Relaxed structures: TiMnO4

Films of TiMnO4 with (100) faces were cut to different thicknesses. Each has the bulk's composition, and bare surfaces. The in-plane lattice was held at the bulk's, and all atoms relaxed.

TiMnO4 (I-4m2), spin-polarized, relaxed in r2SCAN (VASP):
{"group": "I-4m2", "cell": {"a": 3.738, "c": 9.348}, "sites": [["Mn", "2a", 0, 0, 0], ["O", "4e", 0, 0, 0.2013], ["O", "4f", 0, 0.5, 0.0377], ["Ti", "2c", 0, 0.5, 0.25]]}

TiMnO4 (I-4m2), spin-polarized, relaxed in PBEsol (Quantum ESPRESSO):
{"group": "I-4m2", "cell": {"a": 3.721, "c": 9.359}, "sites": [["Mn", "2a", 0, 0, 0], ["O", "4e", 0, 0, 0.2005], ["O", "4f", 0, 0.5, 0.0384], ["Ti", "2c", 0, 0.5, 0.25]]}

The (100) surface of TiMnO4 (I-4m2), 3.7 Å film, spin-polarized, relaxed in r2SCAN (VASP):
12
Lattice="3.7381 0 0 0 9.3482 0 0 0 14.8605" pbc="T T F"
O 1.869 6.406 6.133
O 0 4.307 6.423
O 0 0.571 6.557
Mn 1.869 4.641 6.641
O 1.869 2.759 6.726
Ti 0 2.35 7.067
Ti 1.869 7.024 7.793
O 0 7.433 8.135
Mn 0 9.315 8.219
O 1.869 5.245 8.303
O 1.869 8.982 8.437
O 0 1.732 8.728

The (100) surface of TiMnO4 (I-4m2), 3.7 Å film, spin-polarized, relaxed in PBEsol (Quantum ESPRESSO):
12
Lattice="3.7207 0 0 0 9.359 0 0 0 14.8605" pbc="T T F"
O 1.86 6.38 6.15
O 0 0.598 6.51
O 0 4.316 6.483
O 1.86 2.77 6.731
Mn 1.86 4.641 6.713
Ti 0 2.352 7.07
Ti 1.86 7.032 7.791
O 0 7.449 8.129
Mn 0 9.321 8.148
O 1.86 5.278 8.35
O 1.86 8.995 8.377
O 0 1.701 8.711

The (100) surface of TiMnO4 (I-4m2), 5.6 Å film, spin-polarized, relaxed in r2SCAN (VASP):
18
Lattice="3.7381 0 0 0 9.3482 0 0 0 16.721" pbc="T T F"
O 1.869 2.71 6.052
O 0 4.368 6.337
O 0 0.528 6.483
Ti 0 2.29 6.491
Mn 1.869 4.588 6.678
O 1.869 6.336 6.839
Mn 0 0.235 8.361
O 0 2.165 8.361
O 1.869 4.048 8.361
Ti 1.869 7.323 8.361
O 0 7.748 8.361
O 1.869 9.291 8.361
O 1.869 6.336 9.882
Mn 1.869 4.588 10.043
O 0 0.528 10.238
Ti 0 2.29 10.23
O 0 4.368 10.384
O 1.869 2.71 10.669

The (100) surface of TiMnO4 (I-4m2), 5.6 Å film, spin-polarized, relaxed in PBEsol (Quantum ESPRESSO):
18
Lattice="3.7207 0 0 0 9.359 0 0 0 16.721" pbc="T T F"
O 1.86 2.709 6.063
O 0 4.369 6.29
O 0 0.536 6.487
Ti 0 2.292 6.502
Mn 1.86 4.579 6.676
O 1.86 6.318 6.861
Mn 0 0.246 8.361
O 0 2.186 8.361
O 1.86 4.088 8.361
Ti 1.86 7.333 8.361
O 0 7.768 8.361
O 1.86 9.304 8.361
O 1.86 6.318 9.86
Mn 1.86 4.579 10.045
O 0 0.536 10.234
Ti 0 2.292 10.219
O 0 4.369 10.431
O 1.86 2.709 10.658

The (100) surface of TiMnO4 (I-4m2), 7.4 Å film, spin-polarized, relaxed in r2SCAN (VASP):
24
Lattice="3.7381 0 0 0 9.3482 0 0 0 18.5815" pbc="T T F"
O 0 4.306 6.305
O 1.869 6.403 6.312
O 1.869 2.709 6.399
O 0 0.492 6.534
Mn 1.869 4.626 6.567
Ti 0 2.291 6.762
Ti 1.869 7.026 8.022
O 0 7.511 8.129
Mn 0 0.031 8.299
O 1.869 5.029 8.302
O 1.869 9.027 8.346
O 0 1.963 8.525
O 1.869 6.637 10.056
O 0 4.353 10.235
O 0 0.355 10.28
Mn 1.869 4.705 10.282
O 1.869 2.837 10.453
Ti 0 2.352 10.559
Ti 1.869 6.965 11.82
O 1.869 5.166 12.048
Mn 0 9.301 12.014
O 0 7.383 12.182
O 0 1.728 12.269
O 1.869 8.98 12.276

The (100) surface of TiMnO4 (I-4m2), 7.4 Å film, spin-polarized, relaxed in PBEsol (Quantum ESPRESSO):
24
Lattice="3.7207 0 0 0 9.359 0 0 0 18.5815" pbc="T T F"
O 0 4.306 6.323
O 1.86 6.388 6.324
O 1.86 2.715 6.42
O 0 0.509 6.538
Mn 1.86 4.621 6.601
Ti 0 2.302 6.79
Ti 1.86 7.027 8.019
O 0 7.532 8.108
Mn 0 0.034 8.286
O 1.86 5.043 8.323
O 1.86 9.032 8.352
O 0 1.966 8.541
O 1.86 6.646 10.041
O 0 4.352 10.23
O 0 0.363 10.259
Mn 1.86 4.713 10.295
O 1.86 2.853 10.473
Ti 0 2.348 10.562
Ti 1.86 6.982 11.792
O 1.86 5.188 12.044
Mn 0 9.3 11.981
O 0 7.394 12.161
O 0 1.708 12.257
O 1.86 8.986 12.258
